Relaxed structures: In3AlP4

Shear strain was applied to In3AlP4 between [11-20] and [0001]. The strain is the decrease of the right angle between them, in hundredths of a radian. Indices refer to the conventional cell of the ordered crystal (R3m). On the cubic axes of the simpler crystal in which Al and In aren't told apart, [0001] is of the type <111> and [11-20] is of the type <110>. Only the atoms relaxed in the strained cells.

In3AlP4 (R3m), +0.75% shear strain between [11-20] and [0001], relaxed in PBEsol:
8
Lattice="2.0415 0.0077 3.5361 4.0831 0.0153 0 -1.9915 13.3371 1.1787" pbc="T T T"
Al 2.055 3.341 1.179
P 2.063 5.699 1.179
In 4.103 6.599 2.357
P 0.036 9.119 2.357
In 2.041 0.108 3.536
P 2.056 2.664 3.536
In 2.076 10.019 3.536
P 2.092 12.555 3.536

In3AlP4 (R3m), +0.75% shear strain between [11-20] and [0001], relaxed in r2SCAN:
8
Lattice="2.0493 0.0077 3.5494 4.0985 0.0154 0 -1.999 13.4019 1.1831" pbc="T T T"
Al 2.063 3.363 1.183
P 2.07 5.723 1.183
In 4.118 6.63 2.366
P 0.036 9.162 2.366
In 2.049 0.109 3.549
P 2.063 2.678 3.549
In 2.084 10.067 3.549
P 2.1 12.616 3.549

In3AlP4 (R3m), +1.5% shear strain between [11-20] and [0001], relaxed in PBEsol:
8
Lattice="2.0415 0.0153 3.5361 4.0831 0.0306 0 -1.9415 13.3295 1.1787" pbc="T T T"
Al 2.069 3.349 1.179
P 2.084 5.707 1.179
In 4.122 6.614 2.357
P 0.071 9.119 2.357
In 2.04 0.116 3.536
P 2.069 2.672 3.536
In 2.11 10.026 3.536
P 2.142 12.563 3.536

In3AlP4 (R3m), +1.5% shear strain between [11-20] and [0001], relaxed in r2SCAN:
8
Lattice="2.0493 0.0154 3.5494 4.0985 0.0308 0 -1.9488 13.3942 1.1831" pbc="T T T"
Al 2.078 3.371 1.183
P 2.09 5.731 1.183
In 4.137 6.645 2.366
P 0.071 9.161 2.366
In 2.048 0.117 3.549
P 2.077 2.685 3.549
In 2.118 10.075 3.549
P 2.151 12.624 3.549

In3AlP4 (R3m), +2.25% shear strain between [11-20] and [0001], relaxed in PBEsol:
8
Lattice="2.0415 0.023 3.5361 4.0831 0.0459 0 -1.8914 13.3218 1.1787" pbc="T T T"
Al 2.083 3.357 1.179
P 2.105 5.714 1.179
In 4.142 6.629 2.357
P 0.107 9.119 2.357
In 2.039 0.123 3.536
P 2.083 2.679 3.536
In 2.144 10.034 3.536
P 2.193 12.571 3.536

In3AlP4 (R3m), +2.25% shear strain between [11-20] and [0001], relaxed in r2SCAN:
8
Lattice="2.0493 0.0231 3.5494 4.0985 0.0462 0 -1.8986 13.3865 1.1831" pbc="T T T"
Al 2.092 3.379 1.183
P 2.111 5.739 1.183
In 4.156 6.661 2.366
P 0.107 9.161 2.366
In 2.048 0.125 3.55
P 2.091 2.693 3.549
In 2.152 10.083 3.549
P 2.202 12.631 3.549
